Relaxed structures: YbSn3

Films of YbSn3 with (111) faces were cut to different thicknesses. Each has the bulk's composition, and bare surfaces. The in-plane lattice was held at the bulk's, and all atoms relaxed.

YbSn3 (Pm-3m), relaxed in r2SCAN (VASP):
{"group": "Pm-3m", "cell": {"a": 4.68}, "sites": [["Sn", "3c", 0, 0.5, 0.5], ["Yb", "1a", 0, 0, 0]]}

YbSn3 (Pm-3m), relaxed in PBEsol (VASP):
{"group": "Pm-3m", "cell": {"a": 4.629}, "sites": [["Sn", "3c", 0, 0.5, 0.5], ["Yb", "1a", 0, 0, 0]]}

The (111) surface of YbSn3 (Pm-3m), 5.3 Å film, relaxed in r2SCAN (VASP):
8
Lattice="6.6185 0 0 -3.3093 5.7318 0 0 0 15.6727" pbc="T T F"
Yb 3.309 1.911 6.366
Sn 0 1.884 6.545
Sn -1.678 4.79 6.545
Sn 1.678 4.79 6.545
Sn 1.632 0.942 9.127
Sn 4.987 0.942 9.127
Sn 3.309 3.848 9.127
Yb 0 3.821 9.307

The (111) surface of YbSn3 (Pm-3m), 5.3 Å film, relaxed in PBEsol (VASP):
8
Lattice="6.5466 0 0 -3.2733 5.6695 0 0 0 15.6727" pbc="T T F"
Yb 3.273 1.89 6.334
Sn 0 1.884 6.562
Sn -1.641 4.727 6.562
Sn 1.641 4.727 6.562
Sn 1.632 0.942 9.11
Sn 4.915 0.942 9.11
Sn 3.273 3.785 9.11
Yb 0 3.78 9.339

The (111) surface of YbSn3 (Pm-3m), 8.0 Å film, relaxed in r2SCAN (VASP):
12
Lattice="6.6185 0 0 -3.3093 5.7318 0 0 0 18.3453" pbc="T T F"
Sn 0 1.8 6.468
Sn -1.75 4.832 6.468
Sn 1.75 4.832 6.468
Yb 3.309 1.911 6.562
Sn 1.655 0.955 9.173
Sn 4.964 0.955 9.173
Yb 0 3.821 9.173
Sn 3.309 3.821 9.173
Yb 0 0 11.783
Sn 3.309 0.111 11.877
Sn 1.75 2.811 11.877
Sn 4.868 2.811 11.877

The (111) surface of YbSn3 (Pm-3m), 8.0 Å film, relaxed in PBEsol (VASP):
12
Lattice="6.5466 0 0 -3.2733 5.6695 0 0 0 18.3453" pbc="T T F"
Sn 0 1.826 6.504
Sn -1.692 4.756 6.504
Sn 1.692 4.756 6.504
Yb 3.273 1.89 6.569
Sn 1.637 0.945 9.173
Sn 4.91 0.945 9.173
Yb 0 3.78 9.173
Sn 3.273 3.78 9.173
Yb 0 0 11.776
Sn 3.273 0.063 11.841
Sn 1.692 2.803 11.841
Sn 4.855 2.803 11.841

The (111) surface of YbSn3 (Pm-3m), 10.7 Å film, relaxed in r2SCAN (VASP):
16
Lattice="6.6185 0 0 -3.3093 5.7318 0 0 0 21.018" pbc="T T F"
Sn 0 1.865 6.472
Sn -1.694 4.799 6.472
Sn 1.694 4.799 6.472
Yb 3.309 1.911 6.598
Sn 1.609 0.929 9.128
Sn 5.009 0.929 9.128
Sn 3.309 3.873 9.128
Yb 0 3.821 9.219
Yb 0 0 11.799
Sn -1.609 2.892 11.89
Sn 1.609 2.892 11.89
Sn 0 5.68 11.89
Yb 3.309 1.911 14.42
Sn 0 1.957 14.546
Sn -1.615 4.754 14.546
Sn 1.615 4.754 14.546

The (111) surface of YbSn3 (Pm-3m), 10.7 Å film, relaxed in PBEsol (VASP):
16
Lattice="6.5466 0 0 -3.2733 5.6695 0 0 0 21.018" pbc="T T F"
Sn 0 1.864 6.506
Sn -1.659 4.738 6.506
Sn 1.659 4.738 6.506
Yb 3.273 1.89 6.623
Sn 1.603 0.925 9.147
Sn 4.944 0.925 9.147
Sn 3.273 3.819 9.147
Yb 0 3.78 9.241
Yb 0 0 11.777
Sn -1.603 2.854 11.871
Sn 1.603 2.854 11.871
Sn 0 5.631 11.871
Yb 3.273 1.89 14.395
Sn 0 1.916 14.512
Sn -1.614 4.712 14.512
Sn 1.614 4.712 14.512
